Crystal record: TaAgAl (I4mm)

TaAgAl was modelled from TaPtAl (I4mm) by replacing Pt by Ag.

How was it computed?
We optimised the atoms and lattice with plane-wave r2SCAN, keeping the symmetry. For comparison we relaxed it with the hybrid HSE06.

Computing times, on virtual CPUs of a shared Intel Xeon server
Method | k-points | One run
r2SCAN | 12×12×12 | 66 s on 1 CPU
r2SCAN+D3(BJ) | 12×12×12 | 33 s on 1 CPU
HSE03 | 10×10×10 | 62 s on 4 CPUs
HSE06 | 10×10×10 | 62 s on 4 CPUs
One run is the wall time to compute the 3-atom cell from scratch, at fixed geometry with those k-points, plus any analysis of its bands, orbitals and charges, which differs between methods.

The plasma energy is the unscreened one, from the bands' slopes on the Fermi surface, which was sampled on a fine grid of its own, and not on the k-mesh. It is not the plasmon's energy, which is shifted by transitions between bands. Among metals that have been measured, Drude fits to optical data mostly come within 10% of such values for simple and noble metals. They are up to about 40% lower for transition metals and their compounds, and lower still for strongly correlated ones. The mean over directions is a root mean square. Spin-orbit coupling can matter with Ta: in tests on metals with 5d elements, it lowered the plasma energy by 5% typically and 17% at most. The resistivity is only the part that phonons cause in a perfect, ordered crystal, by the Boltzmann equation with harmonic phonons and no thermal expansion. In tests, half of 74 compounds measured 1.1 to 2 times r2SCAN's value, or 1.2 to 2.1 times PBEsol's, in part from their defects. A quarter measured more, carbides often several times as much, and a few about a third less than was computed. Spin-orbit coupling is left out, and can matter with Ta: in tests with Ta, W, Re, Ir and Pt, leaving it out put the resistivity 4 to 36% low. The mean over directions is the inverse of the mean conductivity, and is near a polycrystal's value. HSE06 tends to make a metal's bands too wide and its moments too large, so a GGA is often nearer to measurement.

Where are the atoms?
The crystal is tetragonal (I4mm). Its primitive cell in extended XYZ format, in Å:
3
Lattice="0 -2.8278 0 -2.8278 0 0 1.4139 -1.4139 -6.2278" pbc="T T T"
Al 0 -2.828 -4.198
Ta -1.414 -1.414 -6.203
Ag -1.414 -1.414 -2.2

What does the calculation predict?
Property | Method and value
Formation energy (eV/atom) | r2SCAN gives −0.049, HSE06 gives −0.058
Volume per atom (Å³) | r2SCAN gives 16.60, HSE06 gives 16.66
Resistivity from phonons at 300 K (mean over directions), in μΩ cm | r2SCAN gives 28.3
Drude plasma energy (mean over directions), in eV | r2SCAN gives 4.28

It has no band gap in r2SCAN, and the states at the Fermi level are mainly Ta d. It has none in HSE03 or HSE06 either. The force field EAM has no result, as it relaxes the crystal to another structure.

What is known of its stability?
At 0 K, r2SCAN finds no imaginary vibration in a supercell of 375 atoms.